Crystal record: Sc2MoMn (P4mm)

The starting structure is a calculated one from the Alexandria database (agm003183021).

The geometry is from r2SCAN (our DFT code, 500 eV cutoff) under symmetry constraints. Single-point runs followed with the hybrid HSE06 (our DFT code). Values from PBEsol (our DFT code) and the machine-learned potential PET-OMat-S follow a separate relaxation.

Computing times, on virtual CPUs of a shared AMD EPYC server
Method | k-points | One run
r2SCAN (our DFT code) | 12×12×5 | 51 s on 1 CPU
r2SCAN (VASP) | 12×12×5 | not given
PBEsol (our DFT code) | 12×12×5 | 31 s on 1 CPU
r2SCAN+rVV10 (our DFT code) | 12×12×5 | 38 s on 1 CPU
HSE06 (our DFT code) | 11×11×5 | 81 s on 4 CPUs
HISS (our DFT code) | 11×11×5 | 69 s on 4 CPUs
PET-OMat-S | n/a | under 1 s on 1 CPU
One run is the wall time to compute the 4-atom cell from scratch, at fixed geometry with those k-points, plus any analysis of its bands, orbitals and charges, which differs between methods.

The properties listed below are for a state with no moment on Mn. The formation energy's elemental references include antiferromagnetic fcc Mn. HSE06 tends to make a metal's bands too wide and its moments too large, so a GGA is often nearer to measurement. The density of states is a broadened average over interpolated bands, and can be 20% or more from the value at the Fermi level itself. A review of the runs doubts the formation energy from r2SCAN (our DFT code), r2SCAN+rVV10 (our DFT code) and HSE06 (our DFT code), as the reference from which the result counts may be unsound.

Property | Method and value
Formation energy (eV/atom) | r2SCAN gives 0.132, PBEsol gives 0.016, PET-OMat-S gives 0.004
Volume per atom (Å³) | r2SCAN gives 17.97, PBEsol gives 17.39, PET-OMat-S gives 18.23
Bulk modulus (GPa) | PBEsol gives 100, PET-OMat-S gives 83
Density of states at E_F (states/eV per atom) | r2SCAN gives 0.94, HSE06 gives 0.51, PBEsol gives 0.97
Shear modulus (GPa) | PBEsol gives 51, PET-OMat-S gives 47
Debye temperature from elasticity (K) | PBEsol gives 380, PET-OMat-S gives 367
Highest phonon at Γ (cm⁻¹) | PBEsol gives 264, PET-OMat-S gives 263

It has no band gap in r2SCAN, and the states at the Fermi level are mainly Sc d and Mn d. It has none in HSE06 or HISS either.

At 0 K, PBEsol finds no imaginary vibration at the zone centre. In r2SCAN it is unstable against its elements.

Tetragonal, P4mm (No. 99), with a = 3.053 Å, c = 7.712 Å
Sc 1a (0, 0, 0.998), 1b (1/2, 1/2, 0.355)
Mn 1b (1/2, 1/2, 0.776)
Mo 1a (0, 0, 0.607)